Relaxed structures: MgTe

In MgTe, one Mg atom in 24 was replaced by Co or Sn. All runs used one cell of 48 atoms, in which the atoms and the lattice relaxed.

MgTe (P63mc), relaxed in r2SCANh:
{"group": "P6_3mc", "cell": {"a": 4.57, "c": 7.443}, "sites": [["Mg", "2b", "1/3", "2/3", 0.5031], ["Te", "2b", "1/3", "2/3", 0.1269]]}

Co substituting for Mg in MgTe (P63mc), 1 in 24, spin-polarized, relaxed in HSE06:
{"group": "R3", "cell": {"a": 15.816, "c": 22.295}, "sites": [["Co", "3a", 0, 0, 0.9995], ["Mg", "3a", 0, 0, 0.3322], ["Mg", "3a", 0, 0, 0.6647], ["Mg", "9b", 0, 0.8343, 0.1645], ["Mg", "9b", 0.0001, 0.3335, 0.1655], ["Mg", "9b", 0.0001, 0.8331, 0.4989], ["Mg", "9b", 0.0002, 0.5008, 0.9989], ["Mg", "9b", 0.0022, 0.5009, 0.6651], ["Mg", "9b", 0.1653, 0.1652, 0.8336], ["Mg", "9b", 0.1676, 0.3357, 0.6661], ["Te", "3a", 0, 0, 0.1196], ["Te", "3a", 0, 0, 0.4578], ["Te", "3a", 0, 0, 0.7901], ["Te", "9b", 0.0006, 0.3336, 0.2911], ["Te", "9b", 0.0007, 0.5007, 0.4584], ["Te", "9b", 0.0014, 0.8329, 0.6244], ["Te", "9b", 0.1594, 0.1592, 0.9597], ["Te", "9b", 0.1666, 0.3333, 0.1241], ["Te", "9b", 0.1666, 0.8325, 0.4579], ["Te", "9b", 0.1669, 0.6678, 0.9571]]}

Co substituting for Mg in MgTe (P63mc), 1 in 24, spin-polarized, relaxed in PBEsol:
{"group": "R3", "cell": {"a": 15.735, "c": 22.163}, "sites": [["Co", "3a", 0, 0, 0.9999], ["Mg", "3a", 0, 0, 0.3324], ["Mg", "3a", 0, 0, 0.6639], ["Mg", "9b", 0.0001, 0.3331, 0.4987], ["Mg", "9b", 0.0002, 0.8352, 0.1638], ["Mg", "9b", 0.0002, 0.8327, 0.4988], ["Mg", "9b", 0.0002, 0.5012, 0.9988], ["Mg", "9b", 0.0039, 0.5018, 0.6645], ["Mg", "9b", 0.1644, 0.1641, 0.8346], ["Mg", "9b", 0.1686, 0.3375, 0.6665], ["Te", "3a", 0, 0, 0.1159], ["Te", "3a", 0, 0, 0.4581], ["Te", "3a", 0, 0, 0.7894], ["Te", "9b", 0.0001, 0.5, 0.7904], ["Te", "9b", 0.0009, 0.3339, 0.2911], ["Te", "9b", 0.0012, 0.5012, 0.459], ["Te", "9b", 0.0023, 0.8326, 0.6245], ["Te", "9b", 0.154, 0.1536, 0.9612], ["Te", "9b", 0.1667, 0.832, 0.4581], ["Te", "9b", 0.1671, 0.6685, 0.9567]]}

Co substituting for Mg in MgTe (P63mc), 1 in 24, spin-polarized, relaxed in r2SCAN:
{"group": "R3", "cell": {"a": 15.806, "c": 22.314}, "sites": [["Co", "3a", 0, 0, 0.1663], ["Mg", "3a", 0, 0, 0.4989], ["Mg", "3a", 0, 0, 0.8312], ["Mg", "9b", 0, 0.8345, 0.331], ["Mg", "9b", 0.0001, 0.3332, 0.6656], ["Mg", "9b", 0.0001, 0.833, 0.6656], ["Mg", "9b", 0.0002, 0.501, 0.1656], ["Mg", "9b", 0.0028, 0.5011, 0.8318], ["Mg", "9b", 0.165, 0.1648, 0.0006], ["Mg", "9b", 0.1679, 0.3363, 0.833], ["Te", "3a", 0, 0, 0.2849], ["Te", "3a", 0, 0, 0.6244], ["Te", "3a", 0, 0, 0.9565], ["Te", "9b", 0, 0.4999, 0.9573], ["Te", "9b", 0.0008, 0.3337, 0.4577], ["Te", "9b", 0.0009, 0.5008, 0.6252], ["Te", "9b", 0.0017, 0.8328, 0.791], ["Te", "9b", 0.1576, 0.1573, 0.1268], ["Te", "9b", 0.1666, 0.8324, 0.6246], ["Te", "9b", 0.167, 0.6681, 0.1235]]}

Co substituting for Mg in MgTe (P63mc), 1 in 24, spin-polarized, relaxed in r2SCANh:
{"group": "R3", "cell": {"a": 15.789, "c": 22.283}, "sites": [["Co", "3a", 0, 0, 0.1662], ["Mg", "3a", 0, 0, 0.4989], ["Mg", "3a", 0, 0, 0.8313], ["Mg", "9b", 0, 0.8344, 0.3311], ["Mg", "9b", 0.0001, 0.3336, 0.3323], ["Mg", "9b", 0.0001, 0.833, 0.6656], ["Mg", "9b", 0.0002, 0.5009, 0.1656], ["Mg", "9b", 0.0024, 0.501, 0.8319], ["Mg", "9b", 0.1652, 0.165, 0.0004], ["Mg", "9b", 0.1677, 0.336, 0.8329], ["Te", "3a", 0, 0, 0.2857], ["Te", "3a", 0, 0, 0.6244], ["Te", "3a", 0, 0, 0.9566], ["Te", "9b", 0, 0.4999, 0.9574], ["Te", "9b", 0.0007, 0.3336, 0.4577], ["Te", "9b", 0.0008, 0.5007, 0.6251], ["Te", "9b", 0.0015, 0.8329, 0.791], ["Te", "9b", 0.1587, 0.1585, 0.1265], ["Te", "9b", 0.1666, 0.8324, 0.6246], ["Te", "9b", 0.1669, 0.668, 0.1236]]}

Sn substituting for Mg in MgTe (P63mc), 1 in 24, relaxed in HSE06:
{"group": "R3", "cell": {"a": 15.962, "c": 22.312}, "sites": [["Mg", "3a", 0, 0, 0.3321], ["Mg", "3a", 0, 0, 0.6697], ["Mg", "9b", 0.0001, 0.8322, 0.1651], ["Mg", "9b", 0.0001, 0.8344, 0.4998], ["Mg", "9b", 0.0005, 0.4994, 0.9987], ["Mg", "9b", 0.0005, 0.3337, 0.1656], ["Mg", "9b", 0.0066, 0.5029, 0.3321], ["Mg", "9b", 0.1632, 0.6668, 0.4977], ["Mg", "9b", 0.1702, 0.8297, 0.9996], ["Sn", "3a", 0, 0, 0.991], ["Te", "3a", 0, 0, 0.1271], ["Te", "3a", 0, 0, 0.458], ["Te", "3a", 0, 0, 0.7964], ["Te", "9b", 0.0002, 0.8138, 0.9553], ["Te", "9b", 0.0004, 0.3342, 0.6247], ["Te", "9b", 0.0019, 0.5004, 0.1244], ["Te", "9b", 0.003, 0.8369, 0.2908], ["Te", "9b", 0.1652, 0.1619, 0.6257], ["Te", "9b", 0.1659, 0.3341, 0.7907], ["Te", "9b", 0.1669, 0.8325, 0.1252]]}

Sn substituting for Mg in MgTe (P63mc), 1 in 24, relaxed in PBEsol:
{"group": "R3", "cell": {"a": 15.91, "c": 22.173}, "sites": [["Mg", "3a", 0, 0, 0.332], ["Mg", "3a", 0, 0, 0.6707], ["Mg", "9b", 0.0002, 0.8346, 0.5], ["Mg", "9b", 0.0008, 0.3339, 0.1656], ["Mg", "9b", 0.0008, 0.4997, 0.9985], ["Mg", "9b", 0.007, 0.5028, 0.3321], ["Mg", "9b", 0.1629, 0.6669, 0.4979], ["Mg", "9b", 0.166, 0.6667, 0.8309], ["Mg", "9b", 0.1704, 0.3411, 0.9996], ["Sn", "3a", 0, 0, 0.9888], ["Te", "3a", 0, 0, 0.1249], ["Te", "3a", 0, 0, 0.458], ["Te", "3a", 0, 0, 0.7977], ["Te", "9b", 0.0002, 0.3341, 0.6249], ["Te", "9b", 0.0002, 0.8135, 0.9559], ["Te", "9b", 0.002, 0.5005, 0.1245], ["Te", "9b", 0.0031, 0.8372, 0.2902], ["Te", "9b", 0.165, 0.1615, 0.6261], ["Te", "9b", 0.1656, 0.3339, 0.791], ["Te", "9b", 0.167, 0.8322, 0.1254]]}

Sn substituting for Mg in MgTe (P63mc), 1 in 24, relaxed in r2SCAN:
{"group": "R3", "cell": {"a": 15.961, "c": 22.343}, "sites": [["Mg", "3a", 0, 0, 0.4989], ["Mg", "3a", 0, 0, 0.8365], ["Mg", "9b", 0.0001, 0.8322, 0.3317], ["Mg", "9b", 0.0001, 0.8345, 0.6666], ["Mg", "9b", 0.0006, 0.3337, 0.3323], ["Mg", "9b", 0.0006, 0.4994, 0.1654], ["Mg", "9b", 0.0065, 0.5027, 0.4989], ["Mg", "9b", 0.1632, 0.6669, 0.6644], ["Mg", "9b", 0.1702, 0.3404, 0.1663], ["Sn", "3a", 0, 0, 0.1576], ["Te", "3a", 0, 0, 0.2937], ["Te", "3a", 0, 0, 0.6246], ["Te", "3a", 0, 0, 0.9631], ["Te", "9b", 0.0002, 0.8137, 0.1219], ["Te", "9b", 0.0004, 0.3342, 0.7913], ["Te", "9b", 0.0019, 0.5004, 0.291], ["Te", "9b", 0.003, 0.837, 0.4573], ["Te", "9b", 0.1652, 0.1619, 0.7924], ["Te", "9b", 0.1658, 0.3341, 0.9574], ["Te", "9b", 0.167, 0.8324, 0.2918]]}

Sn substituting for Mg in MgTe (P63mc), 1 in 24, relaxed in r2SCANh:
{"group": "R3", "cell": {"a": 15.939, "c": 22.299}, "sites": [["Mg", "3a", 0, 0, 0.3323], ["Mg", "3a", 0, 0, 0.6699], ["Mg", "9b", 0.0001, 0.8323, 0.165], ["Mg", "9b", 0.0001, 0.8345, 0.4999], ["Mg", "9b", 0.0006, 0.3337, 0.1656], ["Mg", "9b", 0.0006, 0.4994, 0.9986], ["Mg", "9b", 0.0066, 0.5028, 0.3322], ["Mg", "9b", 0.1631, 0.6669, 0.4978], ["Mg", "9b", 0.1703, 0.3405, 0.9996], ["Sn", "3a", 0, 0, 0.9907], ["Te", "3a", 0, 0, 0.1267], ["Te", "3a", 0, 0, 0.458], ["Te", "3a", 0, 0, 0.7966], ["Te", "9b", 0.0002, 0.8135, 0.9553], ["Te", "9b", 0.0004, 0.3342, 0.6247], ["Te", "9b", 0.0019, 0.5004, 0.1243], ["Te", "9b", 0.003, 0.837, 0.2906], ["Te", "9b", 0.1651, 0.1618, 0.6257], ["Te", "9b", 0.1658, 0.334, 0.7907], ["Te", "9b", 0.167, 0.8324, 0.1252]]}
